Relaxed structures: InSiTe3

In InSiTe3, one In atom in 6 was replaced by Ca or Rh. All runs used one cell of 30 atoms, in which the atoms and the lattice relaxed.

InSiTe3 (P-31m), relaxed in rVV10:
{"group": "P-31m", "cell": {"a": 7.221, "c": 7.118}, "sites": [["In", "2c", "1/3", "2/3", 0], ["Si", "2e", 0, 0, 0.1645], ["Te", "6k", 0, 0.3366, 0.7276]]}

Ca substituting for In in InSiTe3 (P-31m), 1 in 6, relaxed in r2SCAN+rVV10:
{"group": "R32", "cell": {"a": 12.272, "c": 21.712}, "sites": [["Ca", "3a", 0, 0, 0], ["In", "6c", 0, 0, 0.3326], ["In", "9d", 0, 0.673, 0], ["Si", "18f", 0.0003, 0.3311, 0.3866], ["Te", "18f", 0.1038, 0.8831, 0.4192], ["Te", "18f", 0.1047, 0.5541, 0.7587], ["Te", "18f", 0.11, 0.8886, 0.7549]]}

Ca substituting for In in InSiTe3 (P-31m), 1 in 6, relaxed in rVV10:
{"group": "R32", "cell": {"a": 12.491, "c": 21.512}, "sites": [["Ca", "3a", 0, 0, 0], ["In", "6c", 0, 0, 0.3324], ["In", "9d", 0, 0.6726, 0], ["Si", "18f", 0.0005, 0.3314, 0.3878], ["Te", "18f", 0.105, 0.8844, 0.4222], ["Te", "18f", 0.1064, 0.554, 0.7607], ["Te", "18f", 0.1108, 0.2217, 0.7582]]}

Rh substituting for In in InSiTe3 (P-31m), 1 in 6, relaxed in r2SCAN+rVV10:
{"group": "R32", "cell": {"a": 12.16, "c": 21.525}, "sites": [["In", "6c", 0, 0, 0.3329], ["In", "9d", 0, 0.6615, 0], ["Rh", "3a", 0, 0, 0], ["Si", "18f", 0.001, 0.3287, 0.9466], ["Te", "18f", 0.094, 0.8925, 0.0793], ["Te", "18f", 0.1068, 0.8886, 0.7559], ["Te", "18f", 0.1072, 0.2192, 0.4223]]}

Rh substituting for In in InSiTe3 (P-31m), 1 in 6, relaxed in rVV10:
{"group": "R32", "cell": {"a": 12.392, "c": 21.273}, "sites": [["In", "6c", 0, 0, 0.3336], ["In", "9d", 0, 0.6612, 0], ["Rh", "3a", 0, 0, 0], ["Si", "18f", 0.0012, 0.3288, 0.9453], ["Te", "18f", 0.0947, 0.8932, 0.0818], ["Te", "18f", 0.1069, 0.2204, 0.4257], ["Te", "18f", 0.1079, 0.8899, 0.759]]}
